Relaxed structures: AlLaO3

Superlattices of AlLaO3 and AlSbO3 were built with (001) interfaces. Each has n planes of La and then n of Sb, and n was varied. Indices refer to the conventional cell of the ordered crystal (Pm-3m). Each stands free: its atoms and lattice relaxed, so the two kinds of layer share one in-plane lattice. The two pure crystals are given unstrained, in the same structure.

AlLaO3 (Pm-3m), unstable to distortion according to a learned potential, relaxed in PBEsol+D3(BJ) (VASP):
{"group": "Pm-3m", "cell": {"a": 3.746}, "sites": [["Al", "1b", 0.5, 0.5, 0.5], ["La", "1a", 0, 0, 0], ["O", "3c", 0, 0.5, 0.5]]}

Al2LaSbO6 (P4/mmm), 1 + 1 superlattice, unstable to distortion according to a learned potential, relaxed in PBEsol (our DFT code):
{"group": "P4/mmm", "cell": {"a": 3.749, "c": 7.486}, "sites": [["Al", "2h", 0.5, 0.5, 0.2468], ["La", "1b", 0, 0, 0.5], ["O", "1c", 0.5, 0.5, 0], ["O", "1d", 0.5, 0.5, 0.5], ["O", "4i", 0, 0.5, 0.2486], ["Sb", "1a", 0, 0, 0]]}

Al2LaSbO6 (P4/mmm), 1 + 1 superlattice, unstable to distortion according to a learned potential, relaxed in PBEsol+D3(BJ) (VASP):
{"group": "P4/mmm", "cell": {"a": 3.722, "c": 7.433}, "sites": [["Al", "2h", 0.5, 0.5, 0.2467], ["La", "1b", 0, 0, 0.5], ["O", "1c", 0.5, 0.5, 0], ["O", "1d", 0.5, 0.5, 0.5], ["O", "4i", 0, 0.5, 0.2482], ["Sb", "1a", 0, 0, 0]]}

Al2LaSbO6 (P4/mmm), 2 + 2 superlattice, unstable to distortion according to a learned potential, relaxed in r2SCAN (our DFT code):
{"group": "P4/mmm", "cell": {"a": 3.759, "c": 15.015}, "sites": [["Al", "1c", 0.5, 0.5, 0], ["Al", "1d", 0.5, 0.5, 0.5], ["Al", "2h", 0.5, 0.5, 0.2462], ["La", "2g", 0, 0, 0.3731], ["O", "2e", 0, 0.5, 0.5], ["O", "2f", 0, 0.5, 0], ["O", "2h", 0.5, 0.5, 0.1233], ["O", "2h", 0.5, 0.5, 0.3732], ["O", "4i", 0, 0.5, 0.247], ["Sb", "2g", 0, 0, 0.123]]}

Al2LaSbO6 (P4/mmm), 2 + 2 superlattice, unstable to distortion according to a learned potential, relaxed in PBEsol (our DFT code):
{"group": "P4/mmm", "cell": {"a": 3.748, "c": 14.974}, "sites": [["Al", "1c", 0.5, 0.5, 0], ["Al", "1d", 0.5, 0.5, 0.5], ["Al", "2h", 0.5, 0.5, 0.2469], ["La", "2g", 0, 0, 0.3734], ["O", "2e", 0, 0.5, 0.5], ["O", "2f", 0, 0.5, 0], ["O", "2h", 0.5, 0.5, 0.1237], ["O", "2h", 0.5, 0.5, 0.3736], ["O", "4i", 0, 0.5, 0.2478], ["Sb", "2g", 0, 0, 0.1232]]}

Al2LaSbO6 (P4/mmm), 2 + 2 superlattice, unstable to distortion according to a learned potential, relaxed in PBEsol+D3(BJ) (VASP):
{"group": "P4/mmm", "cell": {"a": 3.722, "c": 14.869}, "sites": [["Al", "1c", 0.5, 0.5, 0], ["Al", "1d", 0.5, 0.5, 0.5], ["Al", "2h", 0.5, 0.5, 0.2468], ["La", "2g", 0, 0, 0.3732], ["O", "2e", 0, 0.5, 0.5], ["O", "2f", 0, 0.5, 0], ["O", "2h", 0.5, 0.5, 0.1236], ["O", "2h", 0.5, 0.5, 0.3735], ["O", "4i", 0, 0.5, 0.2475], ["Sb", "2g", 0, 0, 0.1231]]}

AlSbO3 (Pm-3m), unstable to distortion according to a learned potential, relaxed in r2SCAN (our DFT code):
{"group": "Pm-3m", "cell": {"a": 3.725}, "sites": [["Al", "1b", 0.5, 0.5, 0.5], ["O", "3c", 0, 0.5, 0.5], ["Sb", "1a", 0, 0, 0]]}

AlSbO3 (Pm-3m), unstable to distortion according to a learned potential, relaxed in PBEsol (our DFT code):
{"group": "Pm-3m", "cell": {"a": 3.72}, "sites": [["Al", "1b", 0.5, 0.5, 0.5], ["O", "3c", 0, 0.5, 0.5], ["Sb", "1a", 0, 0, 0]]}

AlSbO3 (Pm-3m), unstable to distortion according to a learned potential, relaxed in PBEsol+D3(BJ) (VASP):
{"group": "Pm-3m", "cell": {"a": 3.693}, "sites": [["Al", "1b", 0.5, 0.5, 0.5], ["O", "3c", 0, 0.5, 0.5], ["Sb", "1a", 0, 0, 0]]}
